Relaxed structures: Nb3VC2N2

A uniaxial stress strained Nb3VC2N2 along [001]. Positive strain is tensile. Indices refer to the conventional cell of the ordered crystal (Cm). The atoms and the rest of the lattice relaxed, so that the only stress is the imposed one.

Nb3VC2N2 (Cm), -1% uniaxial strain along [001], relaxed in PBEsol (VASP):
{"group": "Cm", "cell": {"a": 7.563, "b": 2.947, "c": 7.506, "beta": 95.63}, "sites": [["C", "2a", 0.168, 0, 0.1784], ["C", "2a", 0.4161, 0, 0.9128], ["N", "2a", 0.168, 0.5, 0.6538], ["N", "2a", 0.4125, 0.5, 0.4193], ["Nb", "2a", 0.2082, 0.5, 0.9586], ["Nb", "2a", 0.4562, 0.5, 0.6999], ["Nb", "2a", 0.4603, 0, 0.2173], ["V", "2a", 0.2106, 0, 0.4599]]}

Nb3VC2N2 (Cm), +1% uniaxial strain along [001], relaxed in PBEsol (VASP):
{"group": "Cm", "cell": {"a": 7.493, "b": 2.938, "c": 7.658, "beta": 95.55}, "sites": [["C", "2a", 0.1681, 0, 0.1785], ["C", "2a", 0.4163, 0, 0.9119], ["N", "2a", 0.1674, 0.5, 0.653], ["N", "2a", 0.4137, 0.5, 0.4206], ["Nb", "2a", 0.2082, 0.5, 0.9592], ["Nb", "2a", 0.4554, 0.5, 0.6988], ["Nb", "2a", 0.4607, 0, 0.2183], ["V", "2a", 0.2101, 0, 0.4597]]}

Nb3VC2N2 (Cm), +2% uniaxial strain along [001], relaxed in PBEsol (VASP):
{"group": "Cm", "cell": {"a": 7.461, "b": 2.934, "c": 7.734, "beta": 95.5}, "sites": [["C", "2a", 0.1681, 0, 0.1785], ["C", "2a", 0.4163, 0, 0.9112], ["N", "2a", 0.1671, 0.5, 0.6523], ["N", "2a", 0.4143, 0.5, 0.4212], ["Nb", "2a", 0.2083, 0.5, 0.9596], ["Nb", "2a", 0.4551, 0.5, 0.6984], ["Nb", "2a", 0.4608, 0, 0.219], ["V", "2a", 0.2099, 0, 0.4597]]}

Nb3VC2N2 (Cm), +2% uniaxial strain along [001], other dimensions held, relaxed in PBEsol (VASP):
{"group": "Cm", "cell": {"a": 7.529, "b": 2.943, "c": 7.733, "beta": 95.7}, "sites": [["C", "2a", 0.1681, 0, 0.1785], ["C", "2a", 0.4164, 0, 0.9115], ["N", "2a", 0.1674, 0.5, 0.6528], ["N", "2a", 0.414, 0.5, 0.4209], ["Nb", "2a", 0.2082, 0.5, 0.9594], ["Nb", "2a", 0.455, 0.5, 0.6985], ["Nb", "2a", 0.4607, 0, 0.2186], ["V", "2a", 0.2101, 0, 0.4598]]}
